Relaxed structures: Al3B5N8

Hydrostatic pressure was applied to Al3B5N8. The atoms and the lattice relaxed at each pressure.

Al3B5N8 (Pmm2), unstable to distortion according to a learned potential, relaxed in rev-vdW-DF2 (Quantum ESPRESSO):
{"group": "Pmm2", "cell": {"a": 2.706, "b": 6.296, "c": 9.707}, "sites": [["Al", "1a", 0, 0, 0.4748], ["Al", "1c", 0.5, 0, 0.7571], ["Al", "1d", 0.5, 0.5, 0.9303], ["B", "1a", 0, 0, 0.0094], ["B", "1b", 0, 0.5, 0.199], ["B", "1b", 0, 0.5, 0.6599], ["B", "1c", 0.5, 0, 0.2245], ["B", "1d", 0.5, 0.5, 0.4281], ["N", "1a", 0, 0, 0.1542], ["N", "1a", 0, 0, 0.6517], ["N", "1b", 0, 0.5, 0.3532], ["N", "1b", 0, 0.5, 0.8111], ["N", "1c", 0.5, 0, 0.3674], ["N", "1c", 0.5, 0, 0.9402], ["N", "1d", 0.5, 0.5, 0.1241], ["N", "1d", 0.5, 0.5, 0.5818]]}

Al3B5N8 (Pmm2), unstable to distortion according to a learned potential, relaxed in LDA (SIESTA):
{"group": "Pmm2", "cell": {"a": 2.691, "b": 5.956, "c": 9.642}, "sites": [["Al", "1a", 0, 0, 0.4773], ["Al", "1c", 0.5, 0, 0.7583], ["Al", "1d", 0.5, 0.5, 0.929], ["B", "1a", 0, 0, 0.0108], ["B", "1b", 0, 0.5, 0.1962], ["B", "1b", 0, 0.5, 0.6578], ["B", "1c", 0.5, 0, 0.2266], ["B", "1d", 0.5, 0.5, 0.4253], ["N", "1a", 0, 0, 0.1566], ["N", "1a", 0, 0, 0.6538], ["N", "1b", 0, 0.5, 0.351], ["N", "1b", 0, 0.5, 0.8103], ["N", "1c", 0.5, 0, 0.3707], ["N", "1c", 0.5, 0, 0.9414], ["N", "1d", 0.5, 0.5, 0.1215], ["N", "1d", 0.5, 0.5, 0.58]]}

Al3B5N8 (Pmm2), at 1.5 GPa, relaxed in rev-vdW-DF2 (Quantum ESPRESSO):
{"group": "Pmm2", "cell": {"a": 2.702, "b": 6.075, "c": 9.696}, "sites": [["Al", "1a", 0, 0, 0.4755], ["Al", "1c", 0.5, 0, 0.7577], ["Al", "1d", 0.5, 0.5, 0.9299], ["B", "1a", 0, 0, 0.0105], ["B", "1b", 0, 0.5, 0.1982], ["B", "1b", 0, 0.5, 0.6589], ["B", "1c", 0.5, 0, 0.2253], ["B", "1d", 0.5, 0.5, 0.427], ["N", "1a", 0, 0, 0.1551], ["N", "1a", 0, 0, 0.6523], ["N", "1b", 0, 0.5, 0.3524], ["N", "1b", 0, 0.5, 0.8103], ["N", "1c", 0.5, 0, 0.3681], ["N", "1c", 0.5, 0, 0.9411], ["N", "1d", 0.5, 0.5, 0.1235], ["N", "1d", 0.5, 0.5, 0.5808]]}

Al3B5N8 (Pmm2), at 1.5 GPa, relaxed in LDA (SIESTA):
{"group": "Pmm2", "cell": {"a": 2.688, "b": 5.802, "c": 9.632}, "sites": [["Al", "1a", 0, 0, 0.4779], ["Al", "1c", 0.5, 0, 0.7588], ["Al", "1d", 0.5, 0.5, 0.9288], ["B", "1a", 0, 0, 0.0117], ["B", "1b", 0, 0.5, 0.1956], ["B", "1b", 0, 0.5, 0.657], ["B", "1c", 0.5, 0, 0.2273], ["B", "1d", 0.5, 0.5, 0.4244], ["N", "1a", 0, 0, 0.1573], ["N", "1a", 0, 0, 0.6543], ["N", "1b", 0, 0.5, 0.3503], ["N", "1b", 0, 0.5, 0.8097], ["N", "1c", 0.5, 0, 0.3713], ["N", "1c", 0.5, 0, 0.9421], ["N", "1d", 0.5, 0.5, 0.121], ["N", "1d", 0.5, 0.5, 0.5792]]}

Al3B5N8 (Pmm2), at 3 GPa, relaxed in rev-vdW-DF2 (Quantum ESPRESSO):
{"group": "Pmm2", "cell": {"a": 2.698, "b": 5.912, "c": 9.686}, "sites": [["Al", "1a", 0, 0, 0.476], ["Al", "1c", 0.5, 0, 0.7581], ["Al", "1d", 0.5, 0.5, 0.9298], ["B", "1a", 0, 0, 0.0112], ["B", "1b", 0, 0.5, 0.1977], ["B", "1b", 0, 0.5, 0.6582], ["B", "1c", 0.5, 0, 0.2259], ["B", "1d", 0.5, 0.5, 0.4263], ["N", "1a", 0, 0, 0.1556], ["N", "1a", 0, 0, 0.6527], ["N", "1b", 0, 0.5, 0.3518], ["N", "1b", 0, 0.5, 0.8097], ["N", "1c", 0.5, 0, 0.3686], ["N", "1c", 0.5, 0, 0.9417], ["N", "1d", 0.5, 0.5, 0.1232], ["N", "1d", 0.5, 0.5, 0.5801]]}

Al3B5N8 (Pmm2), at 3 GPa, relaxed in LDA (SIESTA):
{"group": "Pmm2", "cell": {"a": 2.684, "b": 5.674, "c": 9.623}, "sites": [["Al", "1a", 0, 0, 0.4784], ["Al", "1c", 0.5, 0, 0.7592], ["Al", "1d", 0.5, 0.5, 0.9287], ["B", "1a", 0, 0, 0.0123], ["B", "1b", 0, 0.5, 0.1951], ["B", "1b", 0, 0.5, 0.6564], ["B", "1c", 0.5, 0, 0.2278], ["B", "1d", 0.5, 0.5, 0.4237], ["N", "1a", 0, 0, 0.1579], ["N", "1a", 0, 0, 0.6546], ["N", "1b", 0, 0.5, 0.3497], ["N", "1b", 0, 0.5, 0.8093], ["N", "1c", 0.5, 0, 0.3717], ["N", "1c", 0.5, 0, 0.9426], ["N", "1d", 0.5, 0.5, 0.1207], ["N", "1d", 0.5, 0.5, 0.5785]]}

Al3B5N8 (Pmm2), at 4.5 GPa, relaxed in rev-vdW-DF2 (Quantum ESPRESSO):
{"group": "Pmm2", "cell": {"a": 2.694, "b": 5.783, "c": 9.677}, "sites": [["Al", "1a", 0, 0, 0.4763], ["Al", "1c", 0.5, 0, 0.7583], ["Al", "1d", 0.5, 0.5, 0.9299], ["B", "1a", 0, 0, 0.0116], ["B", "1b", 0, 0.5, 0.1975], ["B", "1b", 0, 0.5, 0.6578], ["B", "1c", 0.5, 0, 0.2262], ["B", "1d", 0.5, 0.5, 0.4258], ["N", "1a", 0, 0, 0.1559], ["N", "1a", 0, 0, 0.6529], ["N", "1b", 0, 0.5, 0.3516], ["N", "1b", 0, 0.5, 0.8095], ["N", "1c", 0.5, 0, 0.3688], ["N", "1c", 0.5, 0, 0.942], ["N", "1d", 0.5, 0.5, 0.1231], ["N", "1d", 0.5, 0.5, 0.5797]]}

Al3B5N8 (Pmm2), at 4.5 GPa, relaxed in LDA (SIESTA):
{"group": "Pmm2", "cell": {"a": 2.681, "b": 5.564, "c": 9.615}, "sites": [["Al", "1a", 0, 0, 0.4785], ["Al", "1c", 0.5, 0, 0.7593], ["Al", "1d", 0.5, 0.5, 0.9289], ["B", "1a", 0, 0, 0.0127], ["B", "1b", 0, 0.5, 0.1949], ["B", "1b", 0, 0.5, 0.6561], ["B", "1c", 0.5, 0, 0.228], ["B", "1d", 0.5, 0.5, 0.4233], ["N", "1a", 0, 0, 0.1581], ["N", "1a", 0, 0, 0.6547], ["N", "1b", 0, 0.5, 0.3495], ["N", "1b", 0, 0.5, 0.8092], ["N", "1c", 0.5, 0, 0.3718], ["N", "1c", 0.5, 0, 0.9429], ["N", "1d", 0.5, 0.5, 0.1207], ["N", "1d", 0.5, 0.5, 0.5781]]}

Al3B5N8 (Pmm2), at 6 GPa, relaxed in rev-vdW-DF2 (Quantum ESPRESSO):
{"group": "Pmm2", "cell": {"a": 2.69, "b": 5.676, "c": 9.667}, "sites": [["Al", "1a", 0, 0, 0.4766], ["Al", "1c", 0.5, 0, 0.7586], ["Al", "1d", 0.5, 0.5, 0.9298], ["B", "1a", 0, 0, 0.0121], ["B", "1b", 0, 0.5, 0.1971], ["B", "1b", 0, 0.5, 0.6574], ["B", "1c", 0.5, 0, 0.2265], ["B", "1d", 0.5, 0.5, 0.4253], ["N", "1a", 0, 0, 0.1564], ["N", "1a", 0, 0, 0.6531], ["N", "1b", 0, 0.5, 0.3512], ["N", "1b", 0, 0.5, 0.8092], ["N", "1c", 0.5, 0, 0.369], ["N", "1c", 0.5, 0, 0.9424], ["N", "1d", 0.5, 0.5, 0.1229], ["N", "1d", 0.5, 0.5, 0.5792]]}

Al3B5N8 (Pmm2), at 6 GPa, relaxed in LDA (SIESTA):
{"group": "Pmm2", "cell": {"a": 2.678, "b": 5.474, "c": 9.607}, "sites": [["Al", "1a", 0, 0, 0.4785], ["Al", "1c", 0.5, 0, 0.7593], ["Al", "1d", 0.5, 0.5, 0.9291], ["B", "1a", 0, 0, 0.0129], ["B", "1b", 0, 0.5, 0.1949], ["B", "1b", 0, 0.5, 0.6559], ["B", "1c", 0.5, 0, 0.2281], ["B", "1d", 0.5, 0.5, 0.423], ["N", "1a", 0, 0, 0.1583], ["N", "1a", 0, 0, 0.6547], ["N", "1b", 0, 0.5, 0.3494], ["N", "1b", 0, 0.5, 0.8091], ["N", "1c", 0.5, 0, 0.3718], ["N", "1c", 0.5, 0, 0.9431], ["N", "1d", 0.5, 0.5, 0.1208], ["N", "1d", 0.5, 0.5, 0.5779]]}
